Relaxed structures: SrYCuSeTe2

In SrYCuSeTe2, a fraction x of the Se atoms was replaced by S. Every composition used one cell of 12 atoms with 2 of these sites, and the atoms and the lattice relaxed.

SrYCuSeTe2 (Cmcm), relaxed in PBEsol (VASP):
{"group": "Cmcm", "cell": {"a": 4.214, "b": 14.157, "c": 10.638}, "sites": [["Cu", "4c", 0, 0.4749, 0.25], ["Se", "4c", 0, 0.0701, 0.25], ["Sr", "4c", 0, 0.2686, 0.75], ["Te", "8f", 0, 0.3537, 0.0644], ["Y", "4a", 0, 0, 0]]}

Sr2Y2Cu2SeSTe4 (Amm2), relaxed in PBEsol (VASP):
{"group": "Amm2", "cell": {"a": 10.509, "b": 4.18, "c": 14.144}, "sites": [["Cu", "2a", 0, 0, 0.4742], ["Cu", "2b", 0.5, 0, 0.5203], ["S", "2b", 0.5, 0, 0.9343], ["Se", "2a", 0, 0, 0.0682], ["Sr", "2a", 0, 0, 0.7288], ["Sr", "2b", 0.5, 0, 0.2776], ["Te", "4c", 0.1872, 0, 0.3525], ["Te", "4c", 0.3171, 0, 0.6466], ["Y", "4c", 0.2554, 0, 0.9992]]}

SrYCuSTe2 (Cmcm), relaxed in PBEsol (VASP):
{"group": "Cmcm", "cell": {"a": 4.141, "b": 14.141, "c": 10.382}, "sites": [["Cu", "4c", 0, 0.4795, 0.25], ["S", "4c", 0, 0.064, 0.25], ["Sr", "4c", 0, 0.2802, 0.75], ["Te", "8f", 0, 0.3523, 0.0659], ["Y", "4a", 0, 0, 0]]}
